SrPbScBiO6 (R3)

This crystal was modelled from Sr2ScBiO6 (R-3) by replacing 50% of the Sr by Pb in an ordered pattern.

Method
PBEsol: plane-wave DFT (VASP), gave the structure
HSE06: hybrid DFT (VASP), relaxed for itself
SevenNet-l3i5+D3(BJ): machine-learned potential, relaxed for itself

Computing times, on virtual CPUs of a shared Intel Xeon server
Method | k-points | One run
PBEsol (VASP) | 5×5×5 | 2 min on 1 CPU
r2SCAN (VASP) | 5×5×5 | 3 min on 2 CPUs
MVS (VASP) | 5×5×5 | 4.1 min on 1 CPU
RS-DDH (VASP) | 3×3×3 | 5.5 min on 8 CPUs
HSE06 (VASP) | 3×3×3 | 7.5 min on 16 CPUs
SevenNet-l3i5+D3(BJ) | n/a | 1 s on 1 CPU
One run is the wall time to compute the 10-atom cell from scratch, at fixed geometry with those k-points, plus any analysis of its bands, orbitals and charges, which differs between methods. One run of RS-DDH (VASP) leaves out the run for its permittivity. Semilocal runs correct the energies, forces and stresses of HSE06 (VASP) for a coarse k-mesh, and a single run's time leaves them out.

Spin-orbit coupling is left out of the properties listed below, though the crystal holds Bi and Pb. The HSE06 k-mesh is coarse, which can put its gap about 0.05 eV off.

Structure
The crystal is trigonal (R3). Its primitive cell in extended XYZ format, in Å:
10
Lattice="2.9191 1.6853 4.7293 -2.9191 1.6853 4.7293 0 -3.3707 4.7293" pbc="T T T"
O -1.242 -1.152 8.316
O 1.305 1.231 6.007
O 1.618 -0.5 8.316
O -1.718 0.515 6.007
O -0.376 1.651 8.316
O 0.413 -1.746 6.007
Sc 0 0 7.053
Pb 0 0 3.329
Sr 0 0 10.515
Bi 0 0 14.168

Sr has 6 O at 2.52 to 2.78 Å; Sc has 6 O at 2.08 to 2.11 Å; Bi has 6 O at 2.09 to 2.12 Å.

Stability
At 0 K, PBEsol finds no imaginary vibration at the zone centre.

Properties
Property | Method and value
Band gap (eV) | PBEsol gives 1.43, HSE06 gives 2.95
Formation energy (eV/atom) | PBEsol gives −2.125, HSE06 gives −2.076, SevenNet-l3i5+D3(BJ) gives −2.124
Volume per atom (Å³) | PBEsol gives 13.96, HSE06 gives 13.99, SevenNet-l3i5+D3(BJ) gives 14.22
Mean static permittivity | PBEsol gives 48.0
Bulk modulus (GPa) | PBEsol gives 124, SevenNet-l3i5+D3(BJ) gives 123
Harmonic-mean electron mass (m_e) | PBEsol gives 0.651, HSE06 gives 0.617

In PBEsol the gap is indirect; the valence edge is mainly O p and Pb s; the conduction edge is mainly O p, Bi s and Sc d.